HfMnRhIr (P-42m)

This crystal was modelled from HfMnRhCo (F-43m) by replacing Co by Fe, then rearranging the Mn and Hf atoms into a pattern of space group P-42m, then replacing Fe by Ir.

Method
We optimised the atoms and lattice with plane-wave PBEsol in VASP, keeping the symmetry. We then ran SCAN+rVV10 (VASP) on the result. For comparison we relaxed it with the machine-learned potential PET-OMat-S and r2SCAN (VASP).

Computing times, on virtual CPUs of a shared Intel Xeon server
Method | k-points | One run
PBEsol (VASP) | 5×5×5 | not given
SCAN+rVV10 (VASP) | 5×5×5 | not given
r2SCAN (VASP) | 5×5×5 | not given
PET-OMat-S | n/a | under 1 s on 1 CPU
PBEsol+DMFT (w2dynamics) | 6×6×6 | 15 min on 16 CPUs
One run is the wall time to compute the 16-atom cell from scratch, at fixed geometry with those k-points, plus any analysis of its bands, orbitals and charges, which differs between methods. DMFT's k-points and times are for primitive cells, which can have fewer atoms, and one run covers its bands and all the iterations of its loop.

The formation energy's elemental references include antiferromagnetic fcc Mn. SCAN+rVV10 is the meta-GGA SCAN with nonlocal correlation for dispersion forces. The density of states is a broadened average over interpolated bands, and can be 20% or more from the value at the Fermi level itself. The spins were started parallel, and another order may lie lower.

Properties
Method | Formation energy (eV/atom) | Spin moment per atom (μB) | Volume per atom (Å³) | Density of states within 0.4 eV of E_F (states/eV per atom)
PBEsol | −0.564 | 1.17 | 15.29 | 0.52
PET-OMat-S | −0.628 | n/a | 15.81 | n/a
SCAN+rVV10 | n/a | 1.25 | n/a | 0.33
r2SCAN | n/a | 1.26 | 15.74 | 0.28

It has no band gap in PBEsol. Dynamical mean-field theory (PBEsol+DMFT in w2dynamics; U = 6 eV and J = 0.76 eV on Mn d; U = 4.5 eV and J = 0.67 eV on Rh d) describes the paramagnet at 600 K. Such results depend on U and J. The paramagnet is a bad metal, in which d electrons of Mn scatter too strongly to form quasiparticles, so it has no mass enhancement. It has unscreened d moments of up to 3.9 μB.

Stability
At 0 K, PET-OMat-S finds almost no stiffness against one strain.

Structure
data_HfMnRhIr
_symmetry_space_group_name_H-M 'P-42m'
_symmetry_Int_Tables_number 111
_cell_length_a 6.364
_cell_length_b 6.364
_cell_length_c 6.039
_cell_angle_alpha 90
_cell_angle_beta 90
_cell_angle_gamma 90
loop_
_atom_site_label
_atom_site_fract_x
_atom_site_fract_y
_atom_site_fract_z
Mn1 0.5 0.5 0.5
Mn2 0 0.5 0
Hf1 0 0 0.5
Ir1 0.2468 0.2468 0.2464
Rh1 0.2487 0.7513 0.2434
Mn3 0 0 0
Hf2 0 0.5 0.5
Hf3 0.5 0.5 0